Relaxed structures: Ti2FeIr

One point defect at a time was put into Ti2FeIr: Ti vacancy; Fe-on-Ti antisite; Fe vacancy. The perfect cell has 32 atoms. Its lattice was held, and the atoms relaxed.

Ti2FeIr (P4/mmm), spin-polarized, relaxed in r2SCAN:
{"group": "P4/mmm", "cell": {"a": 3.014, "c": 6.197}, "sites": [["Fe", "1c", 0.5, 0.5, 0], ["Ir", "1d", 0.5, 0.5, 0.5], ["Ti", "2g", 0, 0, 0.2355]]}

A neutral Ti vacancy in Ti2FeIr (P4/mmm), 32-atom cell, spin-polarized, relaxed in PBEsol:
{"group": "I4mm", "cell": {"a": 8.434, "c": 12.219}, "sites": [["Fe", "8d", 0, 0.2481, 0.5016], ["Fe", "8d", 0, 0.257, 0.9975], ["Ir", "8d", 0, 0.2474, 0.7493], ["Ir", "8d", 0, 0.2487, 0.2505], ["Ti", "2a", 0, 0, 0.3803], ["Ti", "2a", 0, 0, 0.6178], ["Ti", "2a", 0, 0, 0.8953], ["Ti", "4b", 0, 0.5, 0.1168], ["Ti", "4b", 0, 0.5, 0.3798], ["Ti", "8c", 0.2422, 0.2422, 0.1174], ["Ti", "8c", 0.2497, 0.2497, 0.3828]]}

A neutral Ti vacancy in Ti2FeIr (P4/mmm), 32-atom cell, spin-polarized, relaxed in r2SCAN (doubtful):
{"group": "I4mm", "cell": {"a": 8.525, "c": 12.394}, "sites": [["Fe", "8d", 0, 0.2475, 0.5022], ["Fe", "8d", 0, 0.2582, 0.9961], ["Ir", "8d", 0, 0.2478, 0.7493], ["Ir", "8d", 0, 0.2504, 0.2517], ["Ti", "2a", 0, 0, 0.3795], ["Ti", "2a", 0, 0, 0.6191], ["Ti", "2a", 0, 0, 0.8919], ["Ti", "4b", 0, 0.5, 0.1178], ["Ti", "4b", 0, 0.5, 0.3794], ["Ti", "8c", 0.2419, 0.2419, 0.1185], ["Ti", "8c", 0.2496, 0.2496, 0.3818]]}

A neutral Fe-on-Ti antisite in Ti2FeIr (P4/mmm), 32-atom cell, spin-polarized, relaxed in PBEsol:
{"group": "I4mm", "cell": {"a": 8.434, "c": 12.219}, "sites": [["Fe", "2a", 0, 0, 0.1085], ["Fe", "8d", 0, 0.2483, 0.5015], ["Fe", "8d", 0, 0.2548, 0.998], ["Ir", "8d", 0, 0.2491, 0.251], ["Ir", "8d", 0, 0.2492, 0.7495], ["Ti", "2a", 0, 0, 0.3825], ["Ti", "2a", 0, 0, 0.6183], ["Ti", "2a", 0, 0, 0.8911], ["Ti", "4b", 0, 0.5, 0.1167], ["Ti", "4b", 0, 0.5, 0.3817], ["Ti", "8c", 0.2438, 0.2438, 0.1175], ["Ti", "8c", 0.2499, 0.2499, 0.3832]]}

A neutral Fe-on-Ti antisite in Ti2FeIr (P4/mmm), 32-atom cell, spin-polarized, relaxed in r2SCAN (doubtful):
{"group": "I4mm", "cell": {"a": 8.525, "c": 12.394}, "sites": [["Fe", "2a", 0, 0, 0.1127], ["Fe", "8d", 0, 0.2492, 0.9998], ["Fe", "8d", 0, 0.2498, 0.501], ["Ir", "8d", 0, 0.2494, 0.7501], ["Ir", "8d", 0, 0.2496, 0.2498], ["Ti", "2a", 0, 0, 0.3809], ["Ti", "2a", 0, 0, 0.6183], ["Ti", "2a", 0, 0, 0.885], ["Ti", "4b", 0, 0.5, 0.1176], ["Ti", "4b", 0, 0.5, 0.3811], ["Ti", "8c", 0.2467, 0.2467, 0.1187], ["Ti", "8c", 0.2494, 0.2494, 0.382]]}

A neutral Fe vacancy in Ti2FeIr (P4/mmm), 32-atom cell, spin-polarized, relaxed in PBEsol:
{"group": "I4/mmm", "cell": {"a": 8.434, "c": 12.219}, "sites": [["Fe", "2b", 0, 0, 0.5], ["Fe", "4c", 0, 0.5, 0], ["Fe", "8h", 0.2472, 0.2472, 0.5], ["Ir", "4d", 0, 0.5, 0.25], ["Ir", "4e", 0, 0, 0.2524], ["Ir", "8f", 0.25, 0.25, 0.25], ["Ti", "16n", 0, 0.2455, 0.1147], ["Ti", "16n", 0, 0.2513, 0.3828]]}

A neutral Fe vacancy in Ti2FeIr (P4/mmm), 32-atom cell, spin-polarized, relaxed in r2SCAN:
{"group": "I4/mmm", "cell": {"a": 8.525, "c": 12.394}, "sites": [["Fe", "2b", 0, 0, 0.5], ["Fe", "4c", 0, 0.5, 0], ["Fe", "8h", 0.2487, 0.2487, 0.5], ["Ir", "4d", 0, 0.5, 0.25], ["Ir", "4e", 0, 0, 0.2519], ["Ir", "8f", 0.25, 0.25, 0.25], ["Ti", "16n", 0, 0.2456, 0.1157], ["Ti", "16n", 0, 0.2513, 0.3818]]}
